Computed properties of Ta6CAs5 (Amm2)

Ta6CAs5 was built from TaN (P-62m) by replacing 16.7% of the N by C in an ordered pattern, then replacing N by As.

How was it computed?
Structure relaxed by r2SCAN in the program VASP. Also run on that structure: the hybrid HSE06 (VASP). Relaxed separately: PBEsol (VASP).

Computing times, on virtual CPUs of a shared Intel Xeon server
Method | k-points | One run
r2SCAN (VASP) | 6×6×5 | 3.6 min on 8 CPUs
PBEsol (VASP) | 6×6×5 | 2.7 min on 4 CPUs
HSE06 (VASP) | 6×6×6 | 1.8 h on 16 CPUs
One run is the wall time to compute the 12-atom cell from scratch, at fixed geometry with those k-points, plus any analysis of its bands, orbitals and charges, which differs between methods. HSE06 (VASP) takes its exact exchange from every second k-point along each axis.

An atom moved by 0.9 Å as the cell relaxed, so its bonds may not be those that it was built with. The cell's proportions changed by 48% as it relaxed. A machine-learned potential finds that this structure, once disturbed, distorts and gains at least 204 meV per atom. The formation energy's elemental references include diamond-cubic C. HSE06 tends to make a metal's bands too wide and its moments too large, so a GGA is often nearer to measurement. The density of states is a broadened average over interpolated bands, and can be 20% or more from the value at the Fermi level itself.

Where are the atoms?
The crystal is orthorhombic (Amm2). Its primitive cell in extended XYZ format, in Å:
12
Lattice="7.1611 0 0 -3.5806 4.2404 0 0 0 6.8275" pbc="T T T"
C 2.957 0 0
As 2.895 0 3.414
As 1.971 3.003 0
As 1.86 2.714 3.414
As 5.552 1.237 0
As 5.44 1.527 3.414
Ta 0.849 0 0
Ta 0.395 0 3.414
Ta -0.109 2.665 1.479
Ta -0.109 2.665 5.348
Ta 3.471 1.576 1.479
Ta 3.471 1.576 5.348

What does the calculation predict?
Property | r2SCAN | HSE06 | PBEsol
Formation energy (eV/atom) | −0.021 | n/a | −0.007
Volume per atom (Å³) | 17.28 | n/a | 16.93
Density of states within 0.4 eV of E_F (states/eV per atom) | 0.53 | 0.40 | 0.58

It has no band gap in r2SCAN, and the states at the Fermi level are mainly Ta d. It has none in HSE06 either.

What is known of its stability?
At 0 K, the machine-learned potential PET-MAD-S 1.6 finds it unstable, with imaginary vibration at the zone centre (down to 62i cm⁻¹).